Relaxed structures: PtTe2

Biaxial strain was applied to PtTe2 in the (10-10) plane. Positive strain is tensile. The atoms and the rest of the lattice relaxed, so that the only stress is the imposed one.

PtTe2 (P-3m1), relaxed in PBE (VASP):
{"group": "P-3m1", "cell": {"a": 4.086, "c": 5.382}, "sites": [["Pt", "1a", 0, 0, 0], ["Te", "2d", "1/3", "2/3", 0.2531]]}

PtTe2 (P-3m1), relaxed in PBEsol (CP2K):
{"group": "P-3m1", "cell": {"a": 4.077, "c": 5.25}, "sites": [["Pt", "1a", 0, 0, 0], ["Te", "2d", "1/3", "2/3", 0.2622]]}

PtTe2 (P-3m1), -0.5% biaxial strain in the (10-10) plane, relaxed in PBE (VASP):
{"group": "C2/m", "cell": {"a": 7.099, "b": 4.066, "c": 5.356, "beta": 90.19}, "sites": [["Pt", "2a", 0, 0, 0], ["Te", "4i", 0.1667, 0.5, 0.7455]]}

PtTe2 (P-3m1), -0.5% biaxial strain in the (10-10) plane, relaxed in PBEsol (CP2K):
{"group": "C2/m", "cell": {"a": 7.083, "b": 4.056, "c": 5.223, "beta": 90.22}, "sites": [["Pt", "2a", 0, 0, 0], ["Te", "4i", 0.1666, 0.5, 0.7366]]}

PtTe2 (P-3m1), -1% biaxial strain in the (10-10) plane, relaxed in PBE (VASP):
{"group": "C2/m", "cell": {"a": 7.12, "b": 4.046, "c": 5.329, "beta": 90.4}, "sites": [["Pt", "2a", 0, 0, 0], ["Te", "4i", 0.1667, 0.5, 0.7442]]}

PtTe2 (P-3m1), -1% biaxial strain in the (10-10) plane, relaxed in PBEsol (CP2K):
{"group": "C2/m", "cell": {"a": 7.105, "b": 4.036, "c": 5.197, "beta": 90.44}, "sites": [["Pt", "2a", 0, 0, 0], ["Te", "4i", 0.1666, 0.5, 0.7353]]}

PtTe2 (P-3m1), -1.5% biaxial strain in the (10-10) plane, relaxed in PBE (VASP):
{"group": "C2/m", "cell": {"a": 7.142, "b": 4.025, "c": 5.302, "beta": 90.63}, "sites": [["Pt", "2a", 0, 0, 0], ["Te", "4i", 0.1667, 0.5, 0.7428]]}

PtTe2 (P-3m1), -1.5% biaxial strain in the (10-10) plane, relaxed in r2SCAN (our DFT code):
{"group": "C2/m", "cell": {"a": 7.072, "b": 3.986, "c": 5.434, "beta": 90.9}, "sites": [["Pt", "2a", 0, 0, 0], ["Te", "4i", 0.1656, 0.5, 0.7481]]}

PtTe2 (P-3m1), -1.5% biaxial strain in the (10-10) plane, relaxed in PBEsol (CP2K):
{"group": "C2/m", "cell": {"a": 7.127, "b": 4.015, "c": 5.171, "beta": 90.67}, "sites": [["Pt", "2a", 0, 0, 0], ["Te", "4i", 0.1666, 0.5, 0.734]]}

PtTe2 (P-3m1), -1.5% biaxial strain in the (10-10) plane, other dimensions held, relaxed in PBE (VASP):
{"group": "C2/m", "cell": {"a": 7.078, "b": 4.025, "c": 5.302, "beta": 90.0}, "sites": [["Pt", "2a", 0, 0, 0], ["Te", "4i", 0.168, 0.5, 0.2586]]}

PtTe2 (P-3m1), -1.5% biaxial strain in the (10-10) plane, other dimensions held, relaxed in PBEsol (CP2K):
{"group": "C2/m", "cell": {"a": 7.061, "b": 4.015, "c": 5.171, "beta": 90.0}, "sites": [["Pt", "2a", 0, 0, 0], ["Te", "4i", 0.1679, 0.5, 0.2673]]}
